Computed properties of UMo4C4 (I4/m)

UMo4C4 was built from UCr4C4 (I4/m) by replacing Cr by Mo.

How was it computed?
We optimised the atoms and lattice with plane-wave PBEsol in our DFT code, keeping the symmetry. For comparison we relaxed it with the hybrid HSE06 (our DFT code) and the machine-learned potential SevenNet-l3i5.

Computing times, on virtual CPUs of a shared AMD EPYC server
Method | k-points | One run
PBEsol (our DFT code) | 10×10×10 | 73 s on 1 CPU
mBEEF (VASP) | 10×10×10 | not given
r2SCAN (our DFT code) | 10×10×10 | 1.8 min on 1 CPU
HSE06 (our DFT code) | 10×10×10 | 4.4 min on 16 CPUs
SevenNet-l3i5 | n/a | under 1 s on 1 CPU
One run is the wall time to compute the 9-atom cell from scratch, at fixed geometry with those k-points, plus any analysis of its bands, orbitals and charges, which differs between methods.

The formation energy's elemental references include diamond-cubic C. Spin-orbit coupling is strong in a 5f shell, and a method leaves it out unless its name or settings say otherwise. Spin-orbit coupling splits 5f bands by about 1 eV, so the gaps, masses and densities of states of a method without it are rough. PBEsol: Without a Hubbard U, the 5f levels lie too near the Fermi level, and PBEsol's volumes for magnetic 5f compounds are typically 4 to 5% below the measured ones. HSE06: A partly filled 5f shell can settle in one of several states, which need not be the lowest, nor the same in every cell. HSE06 tends to make a metal's bands too wide and its moments too large, so a GGA is often nearer to measurement. The density of states is a broadened average over interpolated bands, and can be 20% or more from the value at the Fermi level itself.

Where are the atoms?
data_UMo4C4
_symmetry_space_group_name_H-M 'I4/m'
_symmetry_Int_Tables_number 87
_cell_length_a 8.33
_cell_length_b 8.33
_cell_length_c 3.077
_cell_angle_alpha 90
_cell_angle_beta 90
_cell_angle_gamma 90
loop_
_atom_site_label
_atom_site_fract_x
_atom_site_fract_y
_atom_site_fract_z
C1 0.4052 0.2839 0
Mo1 0.1696 0.3682 0
U1 0 0 0

What does the calculation predict?
Method | Formation energy (eV/atom) | Volume per atom (Å³) | Bulk modulus (GPa) | Density of states at E_F (states/eV per atom)
PBEsol | −0.247 | 11.86 | 248 | 0.79
HSE06 | −0.223 | 11.79 | n/a | 0.43
SevenNet-l3i5 | −0.257 | 12.20 | 212 | n/a

It has no band gap in PBEsol, and the states at the Fermi level are mainly U f and Mo d. It has none in HSE06 either.

What is known of its stability?
At 0 K, PBEsol finds no imaginary vibration at the zone centre.